Computed properties of BaSnSb2O8 (P-3m1)

This crystal was built from BaZrP2O8 (P-3m1) by replacing P by Sb, then replacing Zr by Sn.

How was it computed?
r2SCAN: meta-GGA DFT (our DFT code), gave the structure
HSE06: hybrid DFT (our DFT code), at the r2SCAN geometry
PBEsol: plane-wave DFT (VASP), relaxed for itself

Computing times, on virtual CPUs of a shared AMD EPYC server
Method | k-points | One run
r2SCAN (our DFT code) | 5×5×3 | 30 s on 1 CPU
PBEsol (VASP) | 5×5×3 | not given
r2SCAN+D3(BJ)-ATM (our DFT code) | 5×5×3 | 16 s on 1 CPU
TASK (VASP) | 5×5×3 | not given
HSE06 (our DFT code) | 3×3×2 | 43 s on 1 CPU
HISS+SOC (our DFT code) | 3×3×2 | 2.1 min on 2 CPUs
HSE06+BSE (VASP) | 5×5×4 | not given
One run is the wall time to compute the 12-atom cell from scratch, at fixed geometry with those k-points, plus any analysis of its bands, orbitals and charges, which differs between methods. The time of a method with +BSE in its name includes its semilocal bands and screening, but not the run whose gap it borrows.

A machine-learned potential finds that this structure, once disturbed, distorts and gains at least 53 meV per atom. Spin-orbit coupling is left out of the properties listed below, though the crystal holds Sb.

Where are the atoms?
The crystal is trigonal (P-3m1). Its primitive cell in extended XYZ format, in Å:
12
Lattice="5.7694 0 0 -2.8847 4.9965 0 0 0 7.3913" pbc="T T T"
O 0 3.331 7.36
O 2.885 1.665 0.031
O -1.542 4.221 2.388
O 4.427 0.775 5.004
O 0 1.551 2.388
O 2.885 3.446 5.004
O 1.542 4.221 2.388
O 1.343 0.775 5.004
Sb 0 3.331 1.811
Sb 2.885 1.665 5.58
Sn 0 0 3.696
Ba 0 0 0

What does the calculation predict?
Band gap (eV): r2SCAN gives 2.08, HSE06 gives 3.12, PBEsol gives 1.29
Formation energy (eV/atom): r2SCAN gives −1.695, PBEsol gives −1.599
Volume per atom (Å³): r2SCAN gives 17.76, PBEsol gives 17.80
Bulk modulus (GPa): PBEsol gives 60

In r2SCAN the gap is indirect; the valence edge is mainly O p. In our DFT code, PBEsol gives a band gap of 1.40 eV (while in VASP it gives 1.29 eV). The hybrid HISS+SOC in our DFT code disagrees on the band gap, giving 4.04 eV. Excitons were added by the Bethe-Salpeter equation (HSE06+BSE, in VASP), on r2SCAN bands moved rigidly to the gap of HSE06. In tests, such excitons' binding energies lay 10 to 90% above those of published calculations. The ions are held still. In a polar crystal their screening weakens the real binding, at times severalfold if it is well under 1 eV. HSE06's gap is often 1 to 3 eV too narrow in a wide-gap crystal, and about 1 eV in a thin film, which puts the excitons too low by as much, and an index up to 15% too high. In HSE06+BSE, the lowest direct exciton's binding energy is 0.72 eV and the lowest bright exciton's energy is 2.48 eV. The binding energy counts from the smallest direct gap, and that exciton is bright.

What is known of its stability?
At 0 K, r2SCAN finds it unstable, with imaginary vibration at the zone centre (down to 99i cm⁻¹).